Monoclinic Mg2CuInSe4 from first principles

The starting structure is a calculated one, made by putting other elements into a structure from the Materials Project or the Crystallography Open Database and relaxing it with the learned potential PET-OMat.

Method
r2SCAN: meta-GGA DFT (our DFT code), gave the structure
HSE06: hybrid DFT (our DFT code), relaxed for itself
PBEsol: plane-wave DFT (our DFT code), relaxed for itself
MACE-MPA-0: machine-learned potential, relaxed for itself

Computing times, on virtual CPUs of a shared AMD EPYC server
Method | k-points | One run
r2SCAN (our DFT code) | 6×4×6 | 1.9 min on 1 CPU
r2SCAN (VASP) | 6×4×6 | not given
PBEsol (our DFT code) | 6×4×6 | 72 s on 1 CPU
r2SCAN+rVV10 (our DFT code) | 6×4×6 | 49 s on 1 CPU
HSE12s (our DFT code) | 4×2×4 | 2.7 min on 1 CPU
HSE06 (our DFT code) | 4×2×4 | 2.3 min on 1 CPU
MACE-MPA-0 | n/a | under 1 s on 1 CPU
One run is the wall time to compute the 8-atom cell from scratch, at fixed geometry with those k-points, plus any analysis of its bands, orbitals and charges, which differs between methods. Semilocal runs correct the energies, forces and stresses of HSE12s (our DFT code) and HSE06 (our DFT code) for a coarse k-mesh, and a single run's time leaves them out.

The HSE06 k-mesh is coarse, which can put its gap about 0.1 eV off.

Structure
The crystal is monoclinic (Cm). Its primitive cell in POSCAR format:
Mg2CuInSe4
1.0
0 4.1768 0
-3.3934 0 6.3706
7.6613 -2.0884 -0.0165
Mg Cu Se In
2 1 4 1
Direct
0.7539 0.4132 0.5079
0.2584 0.9012 0.5168
0.0014 0 0.0027
0.82 0.8058 0.6401
0.5637 0.1921 0.1274
0.3166 0.3004 0.6331
0.0645 0.7382 0.1289
0.511 0.4823 0.0221

Mg has 4 Se at 2.52 to 2.63 Å; In has 4 Se at 2.58 to 2.65 Å; Cu has 4 Se at 2.44 to 2.50 Å.

Properties
Property | r2SCAN | HSE06 | PBEsol | MACE-MPA-0
Band gap (eV) | 0.23 | 1.04 | 0.00 | n/a
Formation energy (eV/atom) | −0.981 | −0.979 | −0.778 | −0.825
Volume per atom (Å³) | 25.45 | 25.69 | 25.09 | 26.22
Bulk modulus (GPa) | n/a | n/a | 53 | 46
Harmonic-mean electron mass (m_e) | n/a | 0.147 | n/a | n/a
Shear modulus (GPa) | n/a | n/a | 17 | 17

The r2SCAN gap is so narrow that the bands may be crossed or inverted. Local-orbital rev-vdW-DF2 in the program CP2K has no result, as it failed a test of convergence.

Stability
At 0 K, r2SCAN finds no imaginary vibration at the zone centre.